Relaxed structures from a DFT study of interstitial Li in Dy2O3 (Ia-3)

They can include metastable forms and reference structures, such as a clean host or a free molecule. Learned potentials proposed many of the starting structures, and made any amorphous part.

A periodic cell (Dy32LiO48, charge +1), relaxed in HSE06:
81
Lattice="0 0 -10.5989 0 10.5989 0 10.5989 0 0" pbc="T T T"
Dy 7.964 2.297 -10.584
Dy 2.626 2.977 -10.596
Dy 2.658 8.284 -10.592
O 3.806 1.374 -9.562
O 6.795 3.916 -9.562
O 1.487 6.682 -9.551
O 9.072 9.212 -9.539
O 9.662 1.37 -9.165
O 1.017 3.817 -9.231
O 6.32 6.79 -9.23
O 4.251 9.11 -9.225
O 6.66 1.064 -9.115
O 3.91 4.253 -9.108
O 9.2 6.311 -9.115
O 1.315 9.596 -9.05
Dy 5.286 2.67 -8.297
Dy 10.566 7.863 -8.307
Dy 3.057 0 -7.95
Dy 8.192 0.002 -7.95
Dy 2.306 5.299 -7.95
Dy 7.574 5.299 -7.95
Li 0.247 10.594 -7.942
Dy 10.565 2.735 -7.595
Dy 5.286 7.93 -7.602
O 1.315 1.003 -6.847
O 9.201 4.288 -6.784
O 3.91 6.346 -6.793
O 6.662 9.535 -6.786
O 4.251 1.489 -6.675
O 6.319 3.81 -6.67
O 1.016 6.782 -6.669
O 9.665 9.232 -6.739
O 9.073 1.387 -6.361
O 1.487 3.917 -6.35
O 6.797 6.685 -6.339
O 3.808 9.226 -6.337
Dy 2.658 2.315 -5.307
Dy 7.92 2.997 -5.3
Dy 5.287 5.313 -5.292
Dy 10.592 5.295 -5.278
Dy 2.625 7.622 -5.305
Dy 7.965 8.304 -5.314
Dy 5.293 10.591 -5.281
Dy 10.551 0.061 -5.186
O 6.788 1.369 -4.252
O 3.79 3.925 -4.263
O 9.095 6.677 -4.264
O 1.475 9.251 -4.25
O 1.065 1.533 -3.924
O 9.535 3.796 -3.927
O 4.229 6.807 -3.931
O 6.362 9.08 -3.943
O 3.93 1.046 -3.803
O 6.653 4.261 -3.8
O 1.362 6.347 -3.801
O 9.212 9.55 -3.79
Dy 5.292 2.658 -2.984
Dy 10.596 7.933 -2.99
Dy 7.582 -0.001 -2.65
Dy 2.982 5.299 -2.651
Dy 8.272 5.301 -2.651
Dy 2.327 0.001 -2.649
Dy 10.598 2.668 -2.31
Dy 5.294 7.94 -2.319
O 9.212 1.05 -1.512
O 1.362 4.255 -1.5
O 6.653 6.339 -1.501
O 3.93 9.552 -1.499
O 6.362 1.52 -1.359
O 4.23 3.794 -1.37
O 9.537 6.802 -1.375
O 1.065 9.066 -1.376
O 1.474 1.349 -1.05
O 9.094 3.922 -1.038
O 3.789 6.676 -1.04
O 6.785 9.231 -1.048
Dy 10.55 10.538 -0.113
Dy 5.291 0.01 -0.021
Dy 5.287 5.288 -0.01
Dy 10.591 5.303 -0.022
Dy 7.921 7.603 -0.004

A periodic cell (Dy32LiO48, net moment 1 μB), relaxed in HSE06:
81
Lattice="0 0 -10.5989 0 10.5989 0 10.5989 0 0" pbc="T T T"
Dy 2.656 8.275 -10.587
Dy 8.037 2.349 -10.492
Dy 10.518 5.227 -10.545
O 3.811 1.365 -9.565
O 6.684 3.906 -9.633
O 1.474 6.67 -9.544
O 9.064 9.203 -9.55
O 1.09 3.802 -9.22
O 6.32 6.771 -9.236
O 4.264 9.099 -9.226
O 6.679 1.06 -9.104
O 9.751 1.26 -9.135
O 3.902 4.258 -9.106
O 9.19 6.375 -9.097
O 1.327 9.586 -9.058
Dy 5.281 2.666 -8.314
Dy 10.574 7.877 -8.298
Li 0.278 0.064 -7.999
Dy 7.62 5.21 -8.019
Dy 2.306 5.298 -7.948
Dy 3.063 10.591 -7.949
Dy 8.209 10.592 -7.945
Dy 10.462 2.808 -7.652
Dy 5.312 7.912 -7.604
O 1.322 1 -6.852
O 3.917 6.347 -6.796
O 6.668 9.528 -6.783
O 4.248 1.485 -6.679
O 6.315 3.795 -6.685
O 9.183 4.357 -6.671
O 1.027 6.795 -6.657
O 9.652 9.224 -6.725
O 9.063 1.401 -6.355
O 1.462 3.924 -6.354
O 6.815 6.666 -6.347
O 3.82 9.221 -6.335
Dy 2.637 2.316 -5.333
Dy 7.92 3.014 -5.292
Dy 0.005 5.301 -5.257
Dy 5.298 5.31 -5.307
Dy 2.634 7.626 -5.301
Dy 7.965 8.292 -5.312
Dy 5.3 10.597 -5.286
Dy 10.556 0.068 -5.208
O 3.778 3.926 -4.275
O 1.478 9.254 -4.255
O 6.785 1.373 -4.246
O 9.101 6.689 -4.245
O 1.065 1.535 -3.929
O 9.542 3.796 -3.915
O 4.239 6.803 -3.936
O 6.363 9.088 -3.94
O 3.928 1.046 -3.811
O 6.645 4.263 -3.8
O 1.372 6.368 -3.785
O 9.217 9.563 -3.781
Dy 5.29 2.657 -2.977
Dy 10.593 7.931 -2.979
Dy 2.331 0.001 -2.656
Dy 2.967 5.295 -2.651
Dy 8.268 5.307 -2.652
Dy 7.584 0.022 -2.635
Dy 10.592 2.665 -2.309
Dy 5.289 7.948 -2.324
O 9.214 1.055 -1.489
O 1.344 4.248 -1.487
O 6.639 6.348 -1.513
O 3.934 9.562 -1.497
O 6.359 1.53 -1.351
O 4.212 3.799 -1.384
O 9.532 6.791 -1.358
O 1.085 9.052 -1.384
O 1.479 1.337 -1.058
O 9.07 3.916 -1.1
O 3.769 6.687 -1.063
O 6.79 9.234 -1.053
Dy 10.549 10.513 -0.128
Dy 5.312 0.023 -0.023
Dy 2.626 2.971 -0.003
Dy 5.259 5.298 -0.018
Dy 7.917 7.598 -0.002

A periodic cell (Dy32LiO48, charge -1), relaxed in HSE06:
81
Lattice="0 0 -10.5989 0 10.5989 0 10.5989 0 0" pbc="T T T"
Dy 2.651 8.264 -10.581
Dy 10.466 5.176 -10.493
Dy 8.088 2.392 -10.429
O 6.625 3.886 -9.696
O 3.813 1.359 -9.569
O 9.057 9.211 -9.555
O 1.469 6.664 -9.529
O 1.132 3.791 -9.21
O 6.319 6.758 -9.245
O 4.269 9.083 -9.228
O 6.685 1.044 -9.117
O 9.799 1.224 -9.113
O 3.903 4.262 -9.103
O 9.179 6.422 -9.089
O 1.337 9.579 -9.058
Dy 5.287 2.66 -8.329
Dy 10.575 7.883 -8.294
Dy 7.66 5.135 -8.082
Li 0.302 0.063 -7.984
Dy 8.221 0.012 -7.94
Dy 2.307 5.294 -7.944
Dy 3.076 10.581 -7.949
Dy 10.395 2.855 -7.692
Dy 5.336 7.897 -7.604
O 1.359 0.952 -6.824
O 3.918 6.354 -6.799
O 6.678 9.536 -6.784
O 4.258 1.482 -6.684
O 6.302 3.8 -6.7
O 9.66 9.235 -6.725
O 9.165 4.41 -6.617
O 1.03 6.803 -6.649
O 1.455 3.933 -6.351
O 9.079 1.413 -6.338
O 6.808 6.682 -6.316
O 3.836 9.213 -6.333
Dy 2.626 2.314 -5.353
Dy 5.306 0.001 -5.289
Dy 7.918 3.027 -5.302
Dy 5.306 5.315 -5.322
Dy 2.636 7.631 -5.298
Dy 7.97 8.293 -5.312
Dy 10.564 0.078 -5.207
Dy 0.013 5.299 -5.246
O 6.786 1.378 -4.255
O 3.767 3.929 -4.283
O 9.109 6.699 -4.236
O 1.482 9.252 -4.244
O 1.071 1.538 -3.924
O 9.545 3.794 -3.916
O 4.235 6.802 -3.939
O 6.365 9.095 -3.939
O 3.924 1.044 -3.821
O 6.641 4.267 -3.808
O 1.373 6.381 -3.774
O 9.222 9.568 -3.772
Dy 5.286 2.659 -2.984
Dy 10.588 7.93 -2.963
Dy 2.334 0.001 -2.654
Dy 2.954 5.289 -2.652
Dy 8.263 5.311 -2.656
Dy 7.583 0.041 -2.624
Dy 10.586 2.664 -2.31
Dy 5.285 7.95 -2.331
O 9.216 1.055 -1.476
O 1.334 4.236 -1.481
O 6.628 6.352 -1.521
O 3.93 9.555 -1.497
O 6.312 1.507 -1.382
O 4.202 3.805 -1.395
O 9.516 6.786 -1.351
O 1.089 9.049 -1.377
O 1.482 1.332 -1.058
O 9.055 3.911 -1.142
O 3.753 6.689 -1.077
O 6.788 9.231 -1.062
Dy 10.546 10.509 -0.124
Dy 5.321 0.027 -0.032
Dy 2.629 2.968 -0.005
Dy 5.241 5.308 -0.021
Dy 7.913 7.604 -0.001

A periodic cell (Dy32LiO48, net moment 1 μB), relaxed in HSE06:
81
Lattice="0 0 -10.5989 0 10.5989 0 10.5989 0 0" pbc="T T T"
Dy 7.965 2.288 -10.576
Dy 2.667 8.277 -10.594
O 3.802 1.375 -9.58
O 6.792 3.917 -9.553
O 1.482 6.68 -9.56
O 9.076 9.193 -9.527
O 9.67 1.367 -9.158
O 1.022 3.817 -9.245
O 6.32 6.783 -9.233
O 4.257 9.114 -9.234
O 6.654 1.061 -9.12
O 3.91 4.252 -9.117
O 9.202 6.296 -9.115
O 1.311 9.584 -9.012
Dy 5.288 2.669 -8.294
Dy 10.556 7.857 -8.296
Dy 3.051 0.008 -7.958
Dy 2.313 5.302 -7.96
Dy 8.188 10.588 -7.96
Dy 7.581 5.279 -7.934
Li 0.248 10.575 -7.87
Dy 10.573 2.734 -7.607
Dy 5.286 7.926 -7.61
O 1.313 1.026 -6.833
O 9.213 4.282 -6.775
O 3.916 6.34 -6.795
O 6.65 9.527 -6.799
O 4.245 1.482 -6.69
O 6.331 3.79 -6.658
O 1.038 6.798 -6.68
O 9.641 9.231 -6.714
O 9.06 1.393 -6.445
O 1.5 3.93 -6.363
O 3.792 9.217 -6.363
O 6.798 6.678 -6.345
Dy 2.662 2.316 -5.319
Dy 0.003 5.314 -5.29
Dy 5.305 5.298 -5.294
Dy 2.624 7.638 -5.3
Dy 7.971 8.301 -5.318
Dy 5.272 10.578 -5.29
Dy 7.996 2.947 -5.222
Dy 10.457 0.155 -5.104
O 6.684 1.384 -4.306
O 3.793 3.933 -4.269
O 9.098 6.681 -4.278
O 1.461 9.264 -4.239
O 6.365 9.098 -3.952
O 1.142 1.552 -3.915
O 9.585 3.9 -3.914
O 4.242 6.815 -3.936
O 3.924 1.034 -3.805
O 6.667 4.258 -3.787
O 1.376 6.356 -3.812
O 9.203 9.471 -3.772
Dy 5.282 2.658 -3.001
Dy 0.006 7.933 -2.993
Dy 7.636 0.085 -2.724
Dy 2.975 5.298 -2.657
Dy 8.286 5.312 -2.657
Dy 2.325 10.598 -2.655
Dy 10.512 2.591 -2.357
Dy 5.313 7.961 -2.327
O 1.346 4.242 -1.529
O 6.652 6.348 -1.505
O 3.936 9.551 -1.502
O 9.196 1.002 -1.396
O 6.363 1.54 -1.375
O 4.223 3.797 -1.378
O 9.538 6.802 -1.372
O 1.074 9.052 -1.36
O 1.462 1.337 -1.052
O 6.81 9.248 -1.062
O 9.075 3.912 -1.042
O 3.792 6.675 -1.042
Dy 10.567 10.528 -0.077
Dy 5.309 0.012 -0.045
Dy 2.609 2.975 -0.026
Dy 5.292 5.282 -0.019
Dy 10.591 5.285 -0.045
Dy 7.92 7.606 -0.01

A periodic cell (Dy32LiO48, charge +1), relaxed in DD-RSH-CAM:
81
Lattice="0 0 -10.5989 0 10.5989 0 10.5989 0 0" pbc="T T T"
Dy 7.964 2.297 -10.585
Dy 2.626 2.977 -10.596
Dy 2.656 8.286 -10.592
O 3.808 1.375 -9.559
O 6.794 3.915 -9.56
O 1.485 6.684 -9.548
O 9.075 9.212 -9.537
O 9.661 1.367 -9.162
O 1.019 3.819 -9.229
O 6.322 6.788 -9.228
O 4.248 9.112 -9.223
O 6.663 1.065 -9.116
O 3.909 4.251 -9.11
O 9.199 6.314 -9.117
O 1.313 9.597 -9.049
Dy 5.287 2.67 -8.297
Dy 10.566 7.864 -8.306
Dy 3.056 0 -7.95
Dy 8.194 0.002 -7.95
Dy 2.307 5.299 -7.95
Dy 7.575 5.299 -7.95
Li 0.246 10.594 -7.942
Dy 10.565 2.733 -7.596
Dy 5.287 7.93 -7.602
O 1.314 1.002 -6.849
O 9.201 4.285 -6.783
O 3.909 6.348 -6.792
O 6.665 9.534 -6.785
O 4.248 1.487 -6.677
O 6.321 3.812 -6.672
O 1.018 6.78 -6.671
O 9.665 9.236 -6.742
O 9.076 1.388 -6.363
O 1.484 3.914 -6.353
O 6.795 6.686 -6.341
O 3.81 9.225 -6.339
Dy 2.656 2.314 -5.308
Dy 7.92 2.997 -5.301
Dy 5.287 5.313 -5.292
Dy 10.593 5.294 -5.279
Dy 2.625 7.622 -5.306
Dy 7.965 8.303 -5.314
Dy 5.293 10.591 -5.282
Dy 10.552 0.059 -5.188
O 6.786 1.37 -4.25
O 3.791 3.923 -4.261
O 9.098 6.678 -4.262
O 1.474 9.249 -4.247
O 1.066 1.53 -3.924
O 9.533 3.797 -3.925
O 4.227 6.805 -3.93
O 6.364 9.083 -3.941
O 3.928 1.047 -3.805
O 6.654 4.258 -3.802
O 1.363 6.349 -3.803
O 9.212 9.548 -3.792
Dy 5.292 2.658 -2.984
Dy 10.596 7.933 -2.99
Dy 2.982 5.299 -2.651
Dy 8.271 5.301 -2.651
Dy 7.582 10.598 -2.65
Dy 2.327 0.001 -2.649
Dy 10.598 2.668 -2.311
Dy 5.294 7.94 -2.319
O 9.212 1.052 -1.51
O 1.363 4.253 -1.498
O 6.654 6.341 -1.499
O 3.928 9.55 -1.497
O 6.363 1.517 -1.361
O 4.228 3.795 -1.372
O 9.535 6.801 -1.376
O 1.066 9.07 -1.377
O 1.473 1.351 -1.053
O 9.097 3.921 -1.04
O 3.79 6.678 -1.042
O 6.784 9.23 -1.05
Dy 10.552 10.54 -0.111
Dy 5.291 0.009 -0.02
Dy 5.287 5.288 -0.01
Dy 10.592 5.304 -0.021
Dy 7.921 7.603 -0.004

A periodic cell (Dy32LiO48, net moment 1 μB), relaxed in DD-RSH-CAM:
81
Lattice="0 0 -10.5989 0 10.5989 0 10.5989 0 0" pbc="T T T"
Dy 2.654 8.275 -10.587
Dy 8.034 2.35 -10.496
Dy 10.519 5.229 -10.546
O 3.814 1.366 -9.563
O 6.683 3.906 -9.63
O 1.472 6.673 -9.541
O 9.068 9.203 -9.547
O 1.093 3.805 -9.218
O 6.322 6.77 -9.235
O 4.26 9.101 -9.225
O 6.681 1.061 -9.106
O 9.751 1.255 -9.13
O 3.902 4.255 -9.108
O 9.19 6.379 -9.1
O 1.324 9.588 -9.056
Dy 5.282 2.666 -8.312
Dy 10.573 7.878 -8.296
Li 0.277 0.065 -8
Dy 7.621 5.213 -8.017
Dy 2.308 5.298 -7.948
Dy 3.061 10.591 -7.949
Dy 8.21 10.593 -7.945
Dy 10.467 2.804 -7.652
Dy 5.312 7.913 -7.605
O 1.319 0.997 -6.853
O 3.916 6.35 -6.793
O 6.671 9.527 -6.781
O 4.244 1.482 -6.681
O 6.317 3.798 -6.685
O 9.184 4.352 -6.67
O 1.029 6.792 -6.659
O 9.65 9.227 -6.728
O 9.067 1.401 -6.357
O 1.461 3.923 -6.357
O 6.811 6.668 -6.348
O 3.822 9.22 -6.338
Dy 2.636 2.316 -5.333
Dy 7.92 3.012 -5.293
Dy 0.004 5.301 -5.258
Dy 5.297 5.31 -5.307
Dy 2.634 7.626 -5.301
Dy 7.965 8.291 -5.311
Dy 5.301 10.597 -5.287
Dy 10.557 0.065 -5.21
O 3.779 3.925 -4.272
O 1.476 9.252 -4.251
O 6.783 1.374 -4.244
O 9.104 6.69 -4.243
O 1.066 1.53 -3.929
O 9.54 3.798 -3.915
O 4.236 6.801 -3.935
O 6.364 9.091 -3.939
O 3.926 1.047 -3.814
O 6.645 4.26 -3.803
O 1.373 6.37 -3.788
O 9.217 9.56 -3.784
Dy 5.289 2.657 -2.977
Dy 10.593 7.931 -2.977
Dy 2.331 0.001 -2.656
Dy 2.966 5.296 -2.65
Dy 8.266 5.306 -2.652
Dy 7.586 0.022 -2.635
Dy 10.592 2.665 -2.311
Dy 5.289 7.948 -2.324
O 9.214 1.056 -1.486
O 1.345 4.245 -1.485
O 6.641 6.35 -1.51
O 3.933 9.56 -1.494
O 6.36 1.526 -1.353
O 4.209 3.802 -1.385
O 9.529 6.788 -1.36
O 1.085 9.057 -1.384
O 1.477 1.339 -1.061
O 9.073 3.915 -1.104
O 3.771 6.688 -1.064
O 6.787 9.233 -1.055
Dy 10.551 10.516 -0.125
Dy 5.311 0.022 -0.023
Dy 2.627 2.97 -0.003
Dy 5.26 5.298 -0.018
Dy 7.917 7.6 -0.002

A periodic cell (Dy32LiO48, charge -1), relaxed in DD-RSH-CAM:
81
Lattice="0 0 -10.5989 0 10.5989 0 10.5989 0 0" pbc="T T T"
Dy 2.649 8.265 -10.581
Dy 10.468 5.178 -10.494
Dy 8.084 2.393 -10.432
O 6.622 3.887 -9.692
O 3.816 1.359 -9.566
O 9.061 9.211 -9.553
O 1.467 6.667 -9.526
O 1.138 3.794 -9.209
O 6.321 6.758 -9.245
O 4.264 9.085 -9.228
O 6.685 1.045 -9.119
O 9.801 1.216 -9.109
O 3.903 4.259 -9.105
O 9.179 6.428 -9.091
O 1.334 9.58 -9.056
Dy 5.289 2.66 -8.327
Dy 10.574 7.885 -8.292
Dy 7.662 5.138 -8.079
Li 0.302 0.063 -7.984
Dy 8.223 0.012 -7.941
Dy 2.309 5.294 -7.944
Dy 3.074 10.582 -7.95
Dy 10.4 2.851 -7.692
Dy 5.335 7.898 -7.605
O 1.356 0.948 -6.825
O 3.917 6.357 -6.796
O 6.681 9.534 -6.782
O 4.254 1.479 -6.686
O 6.303 3.803 -6.699
O 1.032 6.801 -6.651
O 9.658 9.238 -6.727
O 9.167 4.405 -6.615
O 1.454 3.931 -6.353
O 9.082 1.411 -6.339
O 6.804 6.684 -6.317
O 3.838 9.213 -6.336
Dy 2.625 2.313 -5.353
Dy 5.307 0.001 -5.29
Dy 7.919 3.025 -5.303
Dy 5.304 5.314 -5.321
Dy 2.636 7.631 -5.299
Dy 7.971 8.292 -5.312
Dy 10.564 0.074 -5.209
Dy 0.012 5.299 -5.247
O 6.783 1.378 -4.253
O 3.767 3.927 -4.281
O 9.111 6.701 -4.234
O 1.48 9.251 -4.241
O 1.072 1.533 -3.925
O 9.543 3.796 -3.916
O 4.232 6.8 -3.937
O 6.367 9.098 -3.938
O 3.923 1.046 -3.825
O 6.641 4.264 -3.811
O 1.374 6.383 -3.777
O 9.222 9.564 -3.774
Dy 5.285 2.659 -2.984
Dy 10.589 7.93 -2.961
Dy 2.334 0.001 -2.654
Dy 2.952 5.29 -2.651
Dy 8.261 5.31 -2.657
Dy 7.584 0.04 -2.625
Dy 10.586 2.664 -2.312
Dy 5.284 7.95 -2.331
O 9.217 1.056 -1.473
O 1.335 4.233 -1.479
O 6.63 6.356 -1.519
O 3.928 9.553 -1.495
O 6.312 1.503 -1.385
O 4.199 3.807 -1.397
O 9.514 6.784 -1.352
O 1.09 9.054 -1.378
O 1.481 1.334 -1.062
O 9.058 3.91 -1.148
O 3.755 6.692 -1.079
O 6.785 9.23 -1.064
Dy 10.549 10.512 -0.121
Dy 5.321 0.026 -0.031
Dy 2.629 2.968 -0.004
Dy 5.242 5.307 -0.022
Dy 7.913 7.605 -0.001

A periodic cell (Dy32LiO48, net moment 1 μB), relaxed in DD-RSH-CAM:
81
Lattice="0 0 -10.5989 0 10.5989 0 10.5989 0 0" pbc="T T T"
Dy 7.965 2.289 -10.576
Dy 2.665 8.277 -10.593
O 3.805 1.376 -9.577
O 6.789 3.916 -9.55
O 1.48 6.682 -9.557
O 9.079 9.193 -9.524
O 9.668 1.363 -9.155
O 1.024 3.82 -9.244
O 6.323 6.782 -9.231
O 4.254 9.117 -9.233
O 6.656 1.063 -9.121
O 3.909 4.249 -9.118
O 9.201 6.301 -9.117
O 1.307 9.586 -9.01
Dy 5.289 2.668 -8.293
Dy 10.557 7.859 -8.294
Dy 3.049 0.007 -7.958
Dy 2.314 5.301 -7.96
Dy 8.191 10.589 -7.96
Dy 7.583 5.28 -7.935
Li 0.248 10.575 -7.871
Dy 10.572 2.732 -7.609
Dy 5.287 7.926 -7.611
O 1.309 1.024 -6.836
O 9.213 4.278 -6.774
O 3.916 6.343 -6.794
O 6.654 9.526 -6.797
O 4.241 1.479 -6.692
O 6.333 3.793 -6.66
O 1.04 6.795 -6.681
O 9.642 9.236 -6.718
O 9.064 1.392 -6.448
O 1.497 3.927 -6.366
O 3.795 9.216 -6.365
O 6.796 6.679 -6.348
Dy 2.662 2.316 -5.321
Dy 0.003 5.313 -5.29
Dy 5.305 5.298 -5.294
Dy 2.624 7.639 -5.301
Dy 7.971 8.3 -5.317
Dy 5.273 10.578 -5.291
Dy 7.995 2.945 -5.223
Dy 10.462 0.15 -5.108
O 6.68 1.384 -4.303
O 3.794 3.931 -4.267
O 9.101 6.683 -4.276
O 1.46 9.263 -4.235
O 6.367 9.101 -3.951
O 1.146 1.548 -3.916
O 9.583 3.903 -3.914
O 4.239 6.812 -3.934
O 3.922 1.036 -3.809
O 6.668 4.256 -3.79
O 1.377 6.359 -3.814
O 9.203 9.469 -3.775
Dy 5.281 2.658 -3
Dy 0.006 7.933 -2.991
Dy 2.326 -0.001 -2.654
Dy 7.638 0.084 -2.723
Dy 2.973 5.298 -2.657
Dy 8.284 5.312 -2.657
Dy 10.513 2.592 -2.359
Dy 5.312 7.961 -2.327
O 1.347 4.24 -1.526
O 6.653 6.351 -1.502
O 3.934 9.549 -1.498
O 9.196 1.004 -1.391
O 6.365 1.536 -1.376
O 4.22 3.8 -1.379
O 9.536 6.8 -1.373
O 1.075 9.056 -1.36
O 1.46 1.339 -1.055
O 6.807 9.247 -1.064
O 9.078 3.911 -1.045
O 3.793 6.677 -1.044
Dy 10.567 10.53 -0.074
Dy 5.309 0.013 -0.043
Dy 2.61 2.974 -0.025
Dy 5.291 5.283 -0.018
Dy 10.591 5.287 -0.044
Dy 7.92 7.607 -0.01
